Crystal record: EuCu6Al6 (C2/m)

The starting structure is that of ErCu6Al6 (Immm), with Er replaced by Eu.

Method
VASP relaxed the atoms and the lattice in PBE+U, with PBE PAW potentials (Al, Cu, Eu), a 520 eV cutoff, Gaussian smearing of 0.1 eV, U = 6 eV on Eu f and 4×4×4 k-points along the computed cell's own vectors. The spins are collinear and spin–orbit coupling is left out, so no moment has an orbital part. An atom's moment is the part within a sphere round it, so the atoms' moments needn't add up to the cell's. In a test, a search of spin orders like the one below ended with antiparallel spins for three in four known antiferromagnets, and with parallel ones for seven in eight ferromagnets.

Computing times, on virtual CPUs of a shared server
Method | k-points | Work | Runs | Total CPU time
PBE+U (VASP) | 4×4×4 | 1 cell of 26 atoms, relaxed | 9 | 40 h
A total includes any relaxation, mostly from another method's geometry, and further runs for band edges, spin states, other properties or references, whose cells and meshes can differ.

The relaxed crystal lies within 0.1 Å of the higher symmetry Immm. In a test of crystals so near a higher symmetry, about one in twenty had stopped over 1 meV per atom short of its minimum. The PBE+U formation energy is against the pure elements, each relaxed by the same method, and has no fitted corrections. In a test on known compounds, such values lay typically 0.05 eV per atom from measured enthalpies, and over 0.18 in one case of ten. It doesn't show whether the crystal is stable against other compounds.

Structure
The crystal is monoclinic (C2/m). Its 26-atom cell in JSON:
{"lattice_angstrom": [[-2.5313, 4.3472, -4.4228], [2.5313, -4.3472, -4.4228], [-7.6511, -4.3803, 4.4228]], "species": ["Al", "Al", "Al", "Al", "Al", "Al", "Al", "Al", "Al", "Al", "Al", "Al", "Cu", "Cu", "Cu", "Cu", "Cu", "Cu", "Cu", "Cu", "Cu", "Cu", "Cu", "Cu", "Eu", "Eu"], "fractional": [[0.65, 0.65, 0.0], [0.35, 0.35, 0.0], [0.326, 0.3475, 0.6734], [0.174, 0.6525, 0.8266], [0.9559, 0.2059, 0.75], [0.5441, 0.7941, 0.75], [0.15, 0.65, 0.5], [0.85, 0.35, 0.5], [0.826, 0.3475, 0.1734], [0.674, 0.6525, 0.3266], [0.4559, 0.2059, 0.25], [0.0441, 0.7941, 0.25], [0.0, 0.5, 0.0], [0.75, 0.5, 0.75], [0.25, 0.0, 0.75], [0.5, 0.0, 0.0], [0.8673, 0.7655, 0.6328], [0.6327, 0.2345, 0.8672], [0.5, 0.5, 0.5], [0.25, 0.5, 0.25], [0.75, 0.0, 0.25], [0.0, 0.0, 0.5], [0.3673, 0.7655, 0.1328], [0.1327, 0.2345, 0.3672], [0.0, 0.0, 0.0], [0.5, 0.0, 0.5]]}

Spin moments in μB, in the same order of atoms:
PBE+U: 0.00 0.00 0.00 0.00 0.00 0.00 0.00 0.00 0.00 0.00 0.00 0.00 0.00 0.00 0.00 0.00 0.00 0.00 0.00 0.00 0.00 0.00 0.00 0.00 6.68 −6.68

Results
Net spin moment of the 26-atom cell: PBE+U gives 0.00 μB
Formation energy: PBE+U gives −0.282 eV/atom
Volume: PBE+U gives 15.09 Å³ per atom

In PBE+U the state given has antiparallel spins that cancel, and no gap or one of under 0.1 eV. Its spins started with sizes of 7 μB on Eu. The cell was doubled to hold this order. The crystal was first relaxed from a start with parallel spins, and two other patterns of signs were then tried at that geometry. The lower lay 5 meV per atom of Eu below the first state, so it was relaxed in its turn and is the one given. The first had parallel spins, with a net moment of 14.20 μB for this cell. So small a difference leaves the true order open. The relaxation kept the symmetry of the atoms and their starting spins. Any distortions of under 0.02 Å were then averaged out. The crystal started in the space group Immm and ended in C2/m. That change may belong to this one state at 0 K, and need not be seen in a sample.